Crystal record: TiNbFe4 (P3m1)

The starting structure is Materials Project mp-1216848.

VASP relaxed the atoms and the lattice in PBE, with PBE PAW potentials (Ti_pv, Fe_pv, Nb_pv), a 520 eV cutoff, Gaussian smearing of 0.1 eV and 7×7×2 k-points along the computed cell's own vectors. The spins are collinear and spin–orbit coupling is left out, so no moment has an orbital part. An atom's moment is the part within a sphere round it, so the atoms' moments needn't add up to the cell's. In a test, such moments on V to Ni lay typically 0.2 to 0.4 μB from measured ordered moments. In a test, a search of spin orders like the one below ended with antiparallel spins for three in four known antiferromagnets, and with parallel ones for seven in eight ferromagnets.

Computing times, on virtual CPUs of a shared Intel Xeon server
Method | k-points | Work | Runs | Total CPU time
PBE (VASP) | 7×7×2 | 1 cell of 24 atoms, relaxed | 9 | 20 h
A total includes any relaxation, mostly from another method's geometry, and further runs for band edges, spin states, other properties or references, whose cells and meshes can differ.

The relaxed crystal lies within 0.1 Å of the higher symmetry P-3m1. In a test of crystals so near a higher symmetry, about one in twenty had stopped over 1 meV per atom short of its minimum. The PBE formation energy is against the pure elements, each relaxed by the same method, and has no fitted corrections. In a test on known compounds, such values lay typically 0.05 eV per atom from measured enthalpies, and over 0.18 in one case of ten. It doesn't show whether the crystal is stable against other compounds.

Property | Method and value
Net spin moment of the 24-atom cell | PBE gives 0.00 μB
Formation energy | PBE gives −0.213 eV/atom
Volume | PBE gives 12.91 Å³ per atom

In PBE the state given has antiparallel spins that cancel, and no gap or one of under 0.1 eV. Its spins started with sizes of 3 μB on Fe. The cell was doubled to hold this order. The crystal was first relaxed from a start with parallel spins, and two other patterns of signs were then tried at that geometry. The lower lay 7 meV per atom of Fe below the first state, so it was relaxed in its turn and is the one given. The first had antiparallel spins that don't cancel, with a net moment of 18.29 μB for this cell. So small a difference leaves the true order open. The relaxation kept the symmetry of the atoms and their starting spins. Any distortions of under 0.02 Å were then averaged out. The crystal started in the space group P-3m1 and ended in P3m1. That change may belong to this one state at 0 K, and need not be seen in a sample.

The crystal is trigonal (P3m1). Its 24-atom cell in extended XYZ format, in Å:
24
Lattice="4.7756 0 0 -2.3878 4.1357 0 0 0 15.6818" pbc="T T T"
Ti 2.388 1.379 7.374
Ti 0 2.757 0.471
Ti 2.388 1.379 15.215
Ti 0 2.757 8.311
Fe 0 0 3.941
Fe 0 0 15.678
Fe 3.564 0.7 1.939
Fe 2.388 2.736 1.939
Fe 1.212 0.7 1.939
Fe -1.174 3.435 5.889
Fe 0 1.401 5.889
Fe 1.174 3.435 5.889
Fe 0 0 11.782
Fe 0 0 7.837
Fe 3.564 0.7 9.78
Fe 2.388 2.736 9.78
Fe 1.212 0.7 9.78
Fe -1.174 3.435 13.73
Fe 0 1.401 13.73
Fe 1.174 3.435 13.73
Nb 0 2.757 3.422
Nb 2.388 1.379 4.436
Nb 0 2.757 11.263
Nb 2.388 1.379 12.277

Spin moments in μB, in the same order of atoms:
PBE: 0.46 −0.55 −0.46 0.55 1.24 1.54 1.68 1.68 1.68 −1.48 −1.48 −1.48 −1.24 −1.54 −1.68 −1.68 −1.68 1.48 1.48 1.48 −0.15 0.17 0.15 −0.17